Relaxed structures: Mg2VO4

The amount of Cl in Mg2VO4 was varied, by putting it in place of one O atom in cells of 28 and 14 atoms. In each cell the atoms and the lattice relaxed.

Cl substituting for O in Mg2VO4 (Fd-3m), 6.25% Cl, spin-polarized, relaxed in r2SCAN:
28
Lattice="-2.9837 3.0292 4.2518 -2.9891 2.9891 -4.2273 -5.9231 -5.9693 -0.0327" pbc="T T T"
V -3.019 0.012 -2.084
Mg -7.526 -3.157 -1.138
O -8.937 -1.523 -1.1
O -5.941 1.679 -1.127
Mg -4.489 3.035 -1.066
Cl -5.961 -1.335 -0.956
O -3.07 1.481 -1.009
V -5.92 0.556 0.353
Mg -8.944 1.463 0.889
O -7.442 -3.019 1.015
O -4.413 -3.039 0.971
Mg -8.887 -1.478 1.012
O -10.419 -0.016 1.048
O -1.451 0.026 1.044
O -7.428 3.02 1.024
Mg -2.993 -1.486 1.066
Mg -2.962 1.508 1.093
O -4.554 2.936 1.069
O -7.558 0.063 1.162
O -4.323 0.061 1.161
V -5.91 -3.026 2.039
O -8.947 -1.487 3.128
O -5.887 -1.509 3.095
Mg -7.358 -0.123 3.131
Mg -4.403 0.083 3.172
O -5.917 1.509 3.161
O -2.923 1.569 3.176
V -2.993 3.001 4.238

Cl substituting for O in Mg2VO4 (Fd-3m), 6.25% Cl, spin-polarized, relaxed in PBEsol:
28
Lattice="-2.9709 3.0211 4.2369 -2.9782 2.9782 -4.2118 -5.9446 -5.995 -0.0357" pbc="T T T"
V -3.021 -0.002 -2.077
Mg -7.531 -3.171 -1.129
O -8.927 -1.557 -1.1
O -5.93 1.643 -1.107
Mg -4.47 3.022 -1.054
O -3.039 1.48 -1.016
Cl -5.964 -1.337 -0.94
V -5.928 0.527 0.352
Mg -8.937 1.435 0.885
O -4.427 -3.068 0.96
O -7.442 -3.041 1
Mg -8.886 -1.518 0.998
O -10.415 -0.04 1.03
O -1.458 -0.008 1.025
O -7.429 2.961 1.026
Mg -3.006 -1.515 1.055
O -7.549 0.029 1.147
O -4.338 0.052 1.143
Mg -2.957 1.509 1.086
O -4.515 2.961 1.075
V -5.92 -3.047 2.032
O -8.934 -1.521 3.125
O -5.895 -1.537 3.081
Mg -7.355 -0.147 3.123
O -5.938 1.47 3.135
Mg -4.414 0.063 3.166
O -2.941 1.559 3.182
V -2.972 3.005 4.227

Cl substituting for O in Mg2VO4 (Fd-3m), 6.25% Cl, spin-polarized, relaxed in HSE06:
28
Lattice="-2.9792 3.0295 4.2488 -2.9846 2.9846 -4.2209 -5.9267 -5.9776 -0.036" pbc="T T T"
V -3.015 0.01 -2.082
Mg -7.523 -3.176 -1.147
O -8.934 -1.521 -1.11
O -5.936 1.676 -1.119
Mg -4.486 3.032 -1.065
Cl -5.962 -1.35 -0.96
O -3.062 1.473 -1.014
V -5.923 0.543 0.351
Mg -8.941 1.445 0.885
O -7.427 -3.028 1.021
O -4.428 -3.044 0.978
Mg -8.886 -1.482 1.014
O -10.416 -0.024 1.045
O -1.447 0.026 1.042
O -7.413 3.009 1.031
Mg -2.997 -1.481 1.072
Mg -2.959 1.505 1.095
O -4.551 2.946 1.08
O -7.558 0.051 1.16
O -4.323 0.063 1.162
V -5.911 -3.036 2.034
O -8.943 -1.496 3.128
O -5.891 -1.535 3.08
Mg -7.358 -0.137 3.123
O -5.916 1.512 3.149
Mg -4.391 0.093 3.17
O -2.917 1.575 3.176
V -2.99 3.001 4.236

Cl substituting for O in Mg2VO4 (Fd-3m), 12.5% Cl, spin-polarized, relaxed in r2SCAN:
14
Lattice="3.0096 3.0985 4.3191 0 -6.1081 -0.0629 6.0191 0 0" pbc="T T T"
V 6.019 -5.614 0.287
Mg 3.01 -4.654 0.881
O 1.487 -3.147 0.979
O 4.532 -3.147 0.979
Mg 3.01 -1.539 1.04
O 1.609 0.017 1.15
O 4.41 0.017 1.15
V 6.019 -3.072 2.084
O 3.01 -1.384 3.13
O 6.019 1.474 3.145
O 6.019 -1.553 3.158
Mg 4.574 -0.11 3.156
Mg 7.465 -0.11 3.156
Cl 3.01 1.734 3.354

Cl substituting for O in Mg2VO4 (Fd-3m), 12.5% Cl, spin-polarized, relaxed in PBEsol:
14
Lattice="3.003 3.0952 4.3121 0 -6.0983 -0.0652 6.0061 0 0" pbc="T T T"
V 6.006 -5.606 0.283
Mg 3.003 -4.64 0.879
O 1.486 -3.141 0.975
O 4.52 -3.141 0.975
Mg 3.003 -1.547 1.03
O 1.598 0.016 1.141
O 4.408 0.016 1.141
V 6.006 -3.069 2.077
O 6.006 -1.554 3.148
O 3.003 -1.389 3.129
O 6.006 1.471 3.142
Mg 4.566 -0.105 3.155
Mg 7.446 -0.105 3.155
Cl 3.003 1.749 3.36
